Crystal record: LiZnPTe2Se2 (C2)

This crystal was built from LiZnPS4 (I-4) by replacing S by Te, then replacing 50% of the Te by Se in an ordered pattern.

How was it computed?
Structure relaxed by PBEsol in the program GPAW. Also run on that structure: the hybrid HSEsol (VASP) and r2SCAN (VASP). Relaxed separately: the machine-learned potential PET-OMAD-S.

Computing times, on virtual CPUs of a shared Intel Xeon server
Method | k-points | One run
PBEsol (GPAW) | 5×5×5 | 96 s on 2 CPUs
r2SCAN (VASP) | 5×5×5 | not given
HSEsol (VASP) | 3×3×3 | not given
PET-OMAD-S | n/a | under 1 s on 1 CPU
One run is the wall time to compute the 7-atom cell from scratch, at fixed geometry with those k-points, plus any analysis of its bands, orbitals and charges, which differs between methods.

Spin-orbit coupling is left out of the properties listed below, though the crystal holds Te. The formation energy's elemental references include orthorhombic P.

What does the calculation predict?
Property | Method and value
Band gap (eV) | PBEsol gives 0.84, HSEsol gives 1.62, r2SCAN gives 1.14
Formation energy (eV/atom) | PBEsol gives −0.328, PET-OMAD-S gives −0.327
Volume per atom (Å³) | PBEsol gives 27.02, PET-OMAD-S gives 27.15
Harmonic-mean electron mass (m_e) | PBEsol gives 0.674, r2SCAN gives 0.688
Harmonic-mean hole mass (m_e) | PBEsol gives 0.58, r2SCAN gives 0.61

In PBEsol the gap is indirect; the valence edge is mainly Te p and Se p; the conduction edge is mainly Te p, P s and Se p.

What is known of its stability?
At 0 K, PET-OMAD-S finds it unstable against strain. Its PBEsol energy of mixing from LiZnPTe4 and LiZnPSe4 in the I-4 structure is +3 meV/atom.

Where are the atoms?
Monoclinic, C2 (No. 5), with a = 8.822 Å, b = 9.512 Å, c = 6.091 Å, β = 132.3°
Li 2a (0, 0.547, 0)
P 2b (0, 0.241, 1/2)
Se 4c (0.204, 0.125, 0.467)
Te 4c (0.263, 0.859, 0.015)
Zn 2a (0, 0.994, 0)

Li has 2 Se at 2.55 and 2 Te at 2.80 Å; Zn has 2 Se at 2.45 and 2 Te at 2.60 Å.